Crystal record: La2PtSi (Amm2)

This crystal was modelled from Sr2PtSi (Amm2) by replacing Sr by La.

Method
r2SCAN: meta-GGA DFT (our DFT code), gave the structure
HSE06: hybrid DFT (our DFT code), relaxed for itself

Computing times, on virtual CPUs of a shared AMD EPYC server
Method | k-points | One run
r2SCAN (our DFT code) | 8×8×8 | 68 s on 1 CPU
SCAN+rVV10 (VASP) | 8×8×8 | not given
r2SCAN+SOC (our DFT code) | 8×8×8 | 2.5 min on 1 CPU
HSE06 (our DFT code) | 7×7×7 | 60 s on 4 CPUs
One run is the wall time to compute the 4-atom cell from scratch, at fixed geometry with those k-points, plus any analysis of its bands, orbitals and charges, which differs between methods.

The plasma energy is the unscreened one, from the bands' slopes on the Fermi surface, which was sampled on a fine grid of its own, and not on the k-mesh. It is not the plasmon's energy, which is shifted by transitions between bands. Among metals that have been measured, Drude fits to optical data mostly come within 10% of such values for simple and noble metals. They are up to about 40% lower for transition metals and their compounds, and lower still for strongly correlated ones. The mean over directions is a root mean square. Spin-orbit coupling can matter with Pt: in tests on metals with 5d elements, it lowered the plasma energy by 5% typically and 17% at most. The resistivity is only the part that phonons cause in a perfect, ordered crystal, by the Boltzmann equation with harmonic phonons and no thermal expansion. In tests, half of 74 compounds measured 1.1 to 2 times r2SCAN's value, or 1.2 to 2.1 times PBEsol's, in part from their defects. A quarter measured more, carbides often several times as much, and a few about a third less than was computed. Spin-orbit coupling is left out, and can matter with Pt: in tests with Ta, W, Re, Ir and Pt, leaving it out put the resistivity 4 to 36% low. With a mean free path under about 3 nm a real metal's resistivity begins to saturate. That is left out, and may be why PBEsol puts titanium's and vanadium's about 25% high. Vanadium's is 60% high in r2SCAN, which makes its coupling too strong. The mean over directions is the inverse of the mean conductivity, and is near a polycrystal's value. HSE06 tends to make a metal's bands too wide and its moments too large, so a GGA is often nearer to measurement.

Structure
Orthorhombic, Amm2 (No. 38), with a = 4.312 Å, b = 4.296 Å, c = 11.193 Å
Si 2b (1/2, 0, 0.5799)
La 2a (0, 0, 0.0070), 2b (1/2, 0, 0.2849)
Pt 2a (0, 0, 0.7201)

Properties
Method | Formation energy (eV/atom) | Volume per atom (Å³) | Resistivity from phonons at 300 K (mean over directions), in μΩ cm | Drude plasma energy (mean over directions), in eV
r2SCAN | −1.025 | 25.92 | 78.2 | 2.50
HSE06 | −1.048 | 26.00 | n/a | n/a

It has no band gap in r2SCAN. It has none in HSE06 either. PBEsol in our DFT code disagrees on the resistivity from phonons at 300 K (mean over directions), giving 125.2 μΩ cm. LDA in the program GPAW has no result, as it didn't converge within the allowed steps.

Stability
At 0 K, r2SCAN finds no imaginary vibration in a supercell of 108 atoms.